Relaxed structures: MgSiO3

In MgSiO3, every Si atom was replaced by Ti or Sn. Each began in the structure of MgSiO3, and the atoms and the lattice relaxed within its symmetry.

MgSiO3 (Cmcm), relaxed in r2SCAN (VASP):
{"group": "Cmcm", "cell": {"a": 2.684, "b": 9.08, "c": 6.65}, "sites": [["Mg", "4c", 0, 0.2597, 0.75], ["O", "4c", 0, 0.0731, 0.25], ["O", "8f", 0, 0.3736, 0.056], ["Si", "4a", 0, 0, 0]]}

MgTiO3 (Cmcm), unstable to distortion according to a learned potential, relaxed in PBEsol (VASP):
{"group": "Cmcm", "cell": {"a": 2.863, "b": 9.338, "c": 7.175}, "sites": [["Mg", "4c", 0, 0.2563, 0.75], ["O", "4c", 0, 0.0891, 0.25], ["O", "8f", 0, 0.3688, 0.071], ["Ti", "4a", 0, 0, 0]]}

MgSnO3 (Cmcm), unstable to distortion according to a learned potential, relaxed in r2SCAN (VASP):
{"group": "Cmcm", "cell": {"a": 2.997, "b": 9.772, "c": 7.386}, "sites": [["Mg", "4c", 0, 0.2589, 0.75], ["O", "4c", 0, 0.0984, 0.25], ["O", "8f", 0, 0.3634, 0.0693], ["Sn", "4a", 0, 0, 0]]}

MgTiO3 (Cmcm), held on the lattice of MgSiO3, relaxed in r2SCAN (VASP):
{"group": "Cmcm", "cell": {"a": 2.684, "b": 9.08, "c": 6.65}, "sites": [["Mg", "4c", 0, 0.2532, 0.75], ["O", "4c", 0, 0.0924, 0.25], ["O", "8f", 0, 0.3621, 0.0718], ["Ti", "4a", 0, 0, 0]]}

MgTiO3 (Cmcm), held on the lattice of MgSiO3, relaxed in PBEsol (VASP):
{"group": "Cmcm", "cell": {"a": 2.693, "b": 9.107, "c": 6.666}, "sites": [["Mg", "4c", 0, 0.2534, 0.75], ["O", "4c", 0, 0.0917, 0.25], ["O", "8f", 0, 0.3627, 0.0717], ["Ti", "4a", 0, 0, 0]]}
